Relaxed structures: Sr2Cd4AlInSi2

Hydrostatic pressure was applied to Sr2Cd4AlInSi2. The atoms and the lattice relaxed at each pressure.

Sr2Cd4AlInSi2 (C2), relaxed in r2SCAN+D4 (our DFT code):
{"group": "C2", "cell": {"a": 6.325, "b": 11.826, "c": 6.31, "beta": 92.19}, "sites": [["Al", "2a", 0, 0.9896, 0], ["Cd", "2a", 0, 0.4892, 0], ["Cd", "2b", 0, 0.9928, 0.5], ["Cd", "4c", 0.2379, 0.1398, 0.7669], ["In", "2b", 0, 0.5015, 0.5], ["Si", "4c", 0.2416, 0.8588, 0.2409], ["Sr", "4c", 0.2474, 0.754, 0.7431]]}

Sr2Cd4AlInSi2 (C2), relaxed in OFR2 (VASP):
{"group": "C2", "cell": {"a": 6.299, "b": 11.781, "c": 6.289, "beta": 92.01}, "sites": [["Al", "2a", 0, 0.9902, 0], ["Cd", "2a", 0, 0.4894, 0], ["Cd", "2b", 0, 0.9927, 0.5], ["Cd", "4c", 0.2384, 0.1395, 0.766], ["In", "2b", 0, 0.5014, 0.5], ["Si", "4c", 0.2419, 0.8585, 0.2414], ["Sr", "4c", 0.2475, 0.7543, 0.7435]]}

Sr2Cd4AlInSi2 (C2), relaxed in HISS (our DFT code):
{"group": "C2", "cell": {"a": 6.346, "b": 11.894, "c": 6.33, "beta": 92.69}, "sites": [["Al", "2a", 0, 0.9895, 0], ["Cd", "2a", 0, 0.488, 0], ["Cd", "2b", 0, 0.9915, 0.5], ["Cd", "4c", 0.2395, 0.1406, 0.7654], ["In", "2b", 0, 0.5004, 0.5], ["Si", "4c", 0.2417, 0.8596, 0.2411], ["Sr", "4c", 0.2472, 0.7541, 0.7435]]}

Sr2Cd4AlInSi2 (C2), at 0.5 GPa, relaxed in r2SCAN (our DFT code):
{"group": "C2", "cell": {"a": 6.334, "b": 11.834, "c": 6.32, "beta": 92.25}, "sites": [["Al", "2a", 0, 0.9896, 0], ["Cd", "2a", 0, 0.4891, 0], ["Cd", "2b", 0, 0.9927, 0.5], ["Cd", "4c", 0.2379, 0.1398, 0.767], ["In", "2b", 0, 0.5015, 0.5], ["Si", "4c", 0.2416, 0.8589, 0.2409], ["Sr", "4c", 0.2474, 0.754, 0.7432]]}

Sr2Cd4AlInSi2 (C2), at 0.5 GPa, relaxed in PBEsol (our DFT code):
{"group": "C2", "cell": {"a": 6.254, "b": 11.739, "c": 6.246, "beta": 91.88}, "sites": [["Al", "2a", 0, 0.99, 0], ["Cd", "2a", 0, 0.4884, 0], ["Cd", "2b", 0, 0.9916, 0.5], ["Cd", "4c", 0.2378, 0.14, 0.7664], ["In", "2b", 0, 0.5013, 0.5], ["Si", "4c", 0.242, 0.8581, 0.2414], ["Sr", "4c", 0.2473, 0.7553, 0.7434]]}

Sr2Cd4AlInSi2 (C2), at 0.5 GPa, relaxed in OFR2 (VASP):
{"group": "C2", "cell": {"a": 6.279, "b": 11.754, "c": 6.268, "beta": 91.96}, "sites": [["Al", "2b", 0, 0.4902, 0.5], ["Cd", "2a", 0, 0.4926, 0], ["Cd", "2b", 0, 0.9894, 0.5], ["Cd", "4c", 0.2383, 0.6396, 0.2659], ["In", "2a", 0, 0.0013, 0], ["Si", "4c", 0.242, 0.3584, 0.7416], ["Sr", "4c", 0.2475, 0.2543, 0.2436]]}

Sr2Cd4AlInSi2 (C2), at 0.5 GPa, relaxed in HISS (our DFT code):
{"group": "C2", "cell": {"a": 6.324, "b": 11.865, "c": 6.309, "beta": 92.71}, "sites": [["Al", "2a", 0, 0.9897, 0], ["Cd", "2a", 0, 0.4879, 0], ["Cd", "2b", 0, 0.9913, 0.5], ["Cd", "4c", 0.2394, 0.1407, 0.7654], ["In", "2b", 0, 0.5006, 0.5], ["Si", "4c", 0.2418, 0.8595, 0.2412], ["Sr", "4c", 0.2473, 0.7542, 0.7435]]}

Sr2Cd4AlInSi2 (C2), at 0.5 GPa, relaxed in HSE06 (our DFT code):
{"group": "C2", "cell": {"a": 6.344, "b": 11.899, "c": 6.331, "beta": 92.63}, "sites": [["Al", "2b", 0, 0.4894, 0.5], ["Cd", "2a", 0, 0.4917, 0], ["Cd", "2b", 0, 0.9878, 0.5], ["Cd", "4c", 0.2387, 0.6405, 0.2667], ["In", "2a", 0, 0.0011, 0], ["Si", "4c", 0.2414, 0.3592, 0.7409], ["Sr", "4c", 0.2471, 0.2544, 0.2429]]}

Sr2Cd4AlInSi2 (C2), at 1 GPa, relaxed in r2SCAN (our DFT code):
{"group": "C2", "cell": {"a": 6.313, "b": 11.806, "c": 6.299, "beta": 92.21}, "sites": [["Al", "2a", 0, 0.9897, 0], ["Cd", "2a", 0, 0.4891, 0], ["Cd", "2b", 0, 0.9926, 0.5], ["Cd", "4c", 0.2379, 0.1398, 0.7669], ["In", "2b", 0, 0.5015, 0.5], ["Si", "4c", 0.2417, 0.8588, 0.241], ["Sr", "4c", 0.2474, 0.754, 0.7432]]}

Sr2Cd4AlInSi2 (C2), at 1 GPa, relaxed in PBEsol (our DFT code):
{"group": "C2", "cell": {"a": 6.235, "b": 11.713, "c": 6.226, "beta": 91.85}, "sites": [["Al", "2b", 0, 0.49, 0.5], ["Cd", "2a", 0, 0.4915, 0], ["Cd", "2b", 0, 0.9884, 0.5], ["Cd", "4c", 0.2378, 0.6401, 0.2664], ["In", "2a", 0, 0.0012, 0], ["Si", "4c", 0.2421, 0.3581, 0.7415], ["Sr", "4c", 0.2472, 0.2554, 0.2434]]}

Sr2Cd4AlInSi2 (C2), at 1 GPa, relaxed in OFR2 (VASP):
{"group": "C2", "cell": {"a": 6.259, "b": 11.728, "c": 6.243, "beta": 91.94}, "sites": [["Al", "2a", 0, 0.9905, 0], ["Cd", "2a", 0, 0.4892, 0], ["Cd", "2b", 0, 0.9926, 0.5], ["Cd", "4c", 0.2382, 0.1397, 0.7662], ["In", "2b", 0, 0.5013, 0.5], ["Si", "4c", 0.2418, 0.8583, 0.2414], ["Sr", "4c", 0.2474, 0.7543, 0.7433]]}

Sr2Cd4AlInSi2 (C2), at 1 GPa, relaxed in HISS (our DFT code):
{"group": "C2", "cell": {"a": 6.303, "b": 11.838, "c": 6.288, "beta": 92.69}, "sites": [["Al", "2b", 0, 0.4898, 0.5], ["Cd", "2a", 0, 0.4912, 0], ["Cd", "2b", 0, 0.9878, 0.5], ["Cd", "4c", 0.2394, 0.6408, 0.2653], ["In", "2a", 0, 0.0006, 0], ["Si", "4c", 0.2419, 0.3594, 0.7413], ["Sr", "4c", 0.2473, 0.2542, 0.2435]]}

Sr2Cd4AlInSi2 (C2), at 1 GPa, relaxed in HSE06 (our DFT code):
{"group": "C2", "cell": {"a": 6.322, "b": 11.87, "c": 6.309, "beta": 92.61}, "sites": [["Al", "2b", 0, 0.4895, 0.5], ["Cd", "2a", 0, 0.4916, 0], ["Cd", "2b", 0, 0.9877, 0.5], ["Cd", "4c", 0.2387, 0.6406, 0.2666], ["In", "2a", 0, 0.0011, 0], ["Si", "4c", 0.2415, 0.3591, 0.741], ["Sr", "4c", 0.2471, 0.2545, 0.2429]]}

Sr2Cd4AlInSi2 (C2), at 1.5 GPa, relaxed in r2SCAN (our DFT code):
{"group": "C2", "cell": {"a": 6.293, "b": 11.78, "c": 6.279, "beta": 92.16}, "sites": [["Al", "2a", 0, 0.9897, 0], ["Cd", "2a", 0, 0.4891, 0], ["Cd", "2b", 0, 0.9925, 0.5], ["Cd", "4c", 0.2378, 0.1399, 0.7668], ["In", "2b", 0, 0.5015, 0.5], ["Si", "4c", 0.2417, 0.8587, 0.2411], ["Sr", "4c", 0.2474, 0.7541, 0.7432]]}

Sr2Cd4AlInSi2 (C2), at 1.5 GPa, relaxed in PBEsol (our DFT code):
{"group": "C2", "cell": {"a": 6.216, "b": 11.688, "c": 6.207, "beta": 91.82}, "sites": [["Al", "2a", 0, 0.9901, 0], ["Cd", "2a", 0, 0.4884, 0], ["Cd", "2b", 0, 0.9914, 0.5], ["Cd", "4c", 0.2377, 0.1402, 0.7664], ["In", "2b", 0, 0.5012, 0.5], ["Si", "4c", 0.2421, 0.858, 0.2416], ["Sr", "4c", 0.2472, 0.7554, 0.7434]]}

Sr2Cd4AlInSi2 (C2), at 1.5 GPa, relaxed in r2SCAN+D4 (our DFT code):
{"group": "C2", "cell": {"a": 6.265, "b": 11.746, "c": 6.251, "beta": 92.07}, "sites": [["Al", "2a", 0, 0.9898, 0], ["Cd", "2a", 0, 0.4891, 0], ["Cd", "2b", 0, 0.9924, 0.5], ["Cd", "4c", 0.2377, 0.1401, 0.7667], ["In", "2b", 0, 0.5014, 0.5], ["Si", "4c", 0.2418, 0.8585, 0.2412], ["Sr", "4c", 0.2474, 0.7541, 0.7431]]}

Sr2Cd4AlInSi2 (C2), at 1.5 GPa, relaxed in OFR2 (VASP):
{"group": "C2", "cell": {"a": 6.239, "b": 11.701, "c": 6.226, "beta": 91.9}, "sites": [["Al", "2a", 0, 0.9906, 0], ["Cd", "2a", 0, 0.4892, 0], ["Cd", "2b", 0, 0.9925, 0.5], ["Cd", "4c", 0.2383, 0.1398, 0.766], ["In", "2b", 0, 0.5012, 0.5], ["Si", "4c", 0.242, 0.8583, 0.2415], ["Sr", "4c", 0.2475, 0.7543, 0.7434]]}

Sr2Cd4AlInSi2 (C2), at 1.5 GPa, relaxed in HISS (our DFT code):
{"group": "C2", "cell": {"a": 6.283, "b": 11.812, "c": 6.268, "beta": 92.66}, "sites": [["Al", "2b", 0, 0.4899, 0.5], ["Cd", "2a", 0, 0.4911, 0], ["Cd", "2b", 0, 0.9878, 0.5], ["Cd", "4c", 0.2393, 0.6408, 0.2653], ["In", "2a", 0, 0.0006, 0], ["Si", "4c", 0.2419, 0.3593, 0.7414], ["Sr", "4c", 0.2473, 0.2543, 0.2435]]}

Sr2Cd4AlInSi2 (C2), at 1.5 GPa, relaxed in HSE06 (our DFT code):
{"group": "C2", "cell": {"a": 6.301, "b": 11.843, "c": 6.288, "beta": 92.59}, "sites": [["Al", "2a", 0, 0.9896, 0], ["Cd", "2a", 0, 0.4877, 0], ["Cd", "2b", 0, 0.9915, 0.5], ["Cd", "4c", 0.2386, 0.1406, 0.7666], ["In", "2b", 0, 0.5011, 0.5], ["Si", "4c", 0.2416, 0.859, 0.2411], ["Sr", "4c", 0.2471, 0.7545, 0.7429]]}
